Relaxed structures: CuSbPCl

In CuSbPCl, every Sb atom was replaced by As or Bi. Each began in the structure of CuSbPCl, and the atoms and the lattice relaxed within its symmetry.

CuAsPCl (P3m1), held on the lattice of CuSbPCl, relaxed in PBE+D3(BJ) (VASP):
{"group": "P3m1", "cell": {"a": 3.723, "c": 6.801}, "sites": [["As", "1b", "1/3", "2/3", 0.916], ["Cl", "1c", "2/3", "1/3", 0.338], ["Cu", "1b", "1/3", "2/3", 0.5208], ["P", "1a", 0, 0, 0.7251]]}
